Relaxed structures: Cd3S2Se

One point defect at a time was put into Cd3S2Se: S vacancy (site 1 of 4); S interstitial. The perfect cell has 36 atoms. Its lattice was held, and the atoms relaxed.

A neutral S vacancy (site 1 of 4) in Cd3S2Se (P3m1), 36-atom cell, relaxed in PBEsol (VASP):
{"group": "P31m", "cell": {"a": 7.244, "c": 20.519}, "sites": [["Cd", "1a", 0, 0, 0.3826], ["Cd", "1a", 0, 0, 0.827], ["Cd", "2b", "1/3", "2/3", 0.3378], ["Cd", "2b", "1/3", "2/3", 0.8275], ["Cd", "3c", 0, 0.3102, 0.4945], ["Cd", "3c", 0, 0.3337, 0.9937], ["Cd", "3c", 0, 0.6632, 0.661], ["Cd", "3c", 0, 0.6765, 0.174], ["S", "1a", 0, 0, 0.9517], ["S", "2b", "1/3", "2/3", 0.4629], ["S", "2b", "1/3", "2/3", 0.9517], ["S", "3c", 0, 0.3278, 0.6191], ["S", "3c", 0, 0.6658, 0.7853], ["Se", "3c", 0, 0.3403, 0.1234], ["Se", "3c", 0, 0.6936, 0.3033]]}

A neutral S interstitial in Cd3S2Se (P3m1), 36-atom cell, relaxed in PBEsol (VASP):
37
Lattice="0 7.2442 0 -6.2737 -3.6221 0 0 0 20.519" pbc="T T T"
S -0.365 5.093 0.086
Cd -2.355 3.494 0.19
Se -4.278 -0.034 2.344
Se -0.119 0.064 2.542
Se -2.271 3.563 2.768
Cd -2.229 -1.165 3.45
Cd -4.414 2.305 3.486
Cd -0.044 2.455 3.512
Se -2.127 -1.195 6.07
Se -4.249 2.389 6.096
Se -0.016 2.433 6.116
Cd -2.126 1.217 7.022
Cd -4.199 4.816 7.023
Cd -0.061 4.84 7.08
S -4.17 -2.406 9.539
S -2.078 1.235 9.538
S -6.264 1.219 9.577
Cd -6.268 -3.602 10.299
Cd -4.156 0.009 10.296
Cd -2.086 3.643 10.327
S -4.118 0.026 12.817
S -6.222 3.625 12.817
S -2.018 3.675 12.842
Cd -6.207 -1.206 13.549
Cd -2.043 -1.159 13.644
Cd -4.105 2.448 13.554
S -6.163 -1.181 16.054
S -4.048 2.495 16.07
S -2.02 -1.091 16.177
Cd -6.165 1.323 16.712
Cd -4.096 -2.364 16.899
Cd -1.973 1.348 16.964
S -6.025 0.313 18.982
S -4.137 4.645 19.424
S -2.092 1.313 19.491
Cd -3.88 -0.231 20.24
Cd -0.013 0.321 20.409
